Orthorhombic NbVO5 from first principles

The starting structure is Materials Project mp-753993.

Method
VASP relaxed the atoms and the lattice in PBE+U, with PBE PAW potentials (O, V_pv, Nb_pv), a 520 eV cutoff, Gaussian smearing of 0.05 eV, U = 3.25 eV on V d and 2×4×3 k-points along the computed cell's own vectors. r2SCAN was run once at that geometry, with no U, from the same starting spins. The spins are collinear and spin–orbit coupling is left out, so no moment has an orbital part. An atom's moment is the part within a sphere round it, so the atoms' moments needn't add up to the cell's.

Computing times, on virtual CPUs of a shared Intel Xeon server
Method | k-points | Work | Runs | Total CPU time
PBE+U (VASP) | 2×4×3 | 1 cell of 28 atoms, relaxed | 4 | 3.6 h
r2SCAN (VASP) | 2×4×3 | 1 cell of 28 atoms, fixed geometry | 1 | 95 min
A total includes any relaxation, mostly from another method's geometry, and further runs for band edges, spin states, other properties or references, whose cells and meshes can differ.

The PBE+U formation energy is against the pure elements, each relaxed by the same method but with no U on V. It includes the fitted corrections of Wang et al. (2021) that the Materials Project uses: −0.687 eV for each O and −1.700 eV for each V. In a test on known compounds, such values lay typically 0.05 eV per atom from measured enthalpies, and over 0.18 in one case of ten. It doesn't show whether the crystal is stable against other compounds.

Structure
The crystal is orthorhombic (Pnma). Its 28-atom cell in POSCAR format:
NbVO5
1.0
12.1101 0 0
0 5.6466 0
0 0 7.1
O V Nb
20 4 4
Direct
0 0 0
0 0.5 0
0.0756 0.25 0.3228
0.124 0.0005 0.6583
0.124 0.4995 0.6583
0.2043 0.75 0.9703
0.2957 0.25 0.4703
0.376 0.9995 0.1583
0.376 0.5005 0.1583
0.4244 0.75 0.8228
0.5 0 0.5
0.5 0.5 0.5
0.5756 0.25 0.1772
0.624 0.0005 0.8417
0.624 0.4995 0.8417
0.7043 0.75 0.5297
0.7957 0.25 0.0297
0.876 0.5005 0.3417
0.876 0.9995 0.3417
0.9244 0.75 0.6772
0.1539 0.25 0.5296
0.3461 0.75 0.0296
0.6539 0.25 0.9704
0.8461 0.75 0.4704
0.0591 0.75 0.8439
0.4409 0.25 0.3439
0.5591 0.75 0.6561
0.9409 0.25 0.1561

Spin moments in μB, in the same order of atoms:
PBE+U: 0.00 0.00 0.00 0.00 0.00 0.00 0.00 0.00 0.00 0.00 0.00 0.00 0.00 0.00 0.00 0.00 0.00 0.00 0.00 0.00 0.00 0.00 0.00 0.00 0.00 0.00 0.00 0.00
r2SCAN: 0.00 0.00 0.00 0.00 0.00 0.00 0.00 0.00 0.00 0.00 0.00 0.00 0.00 0.00 0.00 0.00 0.00 0.00 0.00 0.00 0.00 0.00 0.00 0.00 0.00 0.00 0.00 0.00

Results
Property | Method and value
Net spin moment of the 28-atom cell | PBE+U gives 0.00 μB, r2SCAN gives 0.00 μB
Formation energy | PBE+U gives −2.720 eV/atom
Volume | PBE+U gives 17.34 Å³ per atom

In PBE+U the state given has no atom with a moment of 0.1 μB or more, and a gap at the computed k-points. Its spins started with sizes of 3 μB on V and 0.6 μB on Nb. The crystal was first relaxed from a start with parallel spins, and two other patterns of signs were then tried at that geometry. Both ended with much the same moments as the first. An order that wasn't tried may lie lower. The relaxation kept the symmetry of the atoms and their starting spins. Any distortions of under 0.02 Å were then averaged out.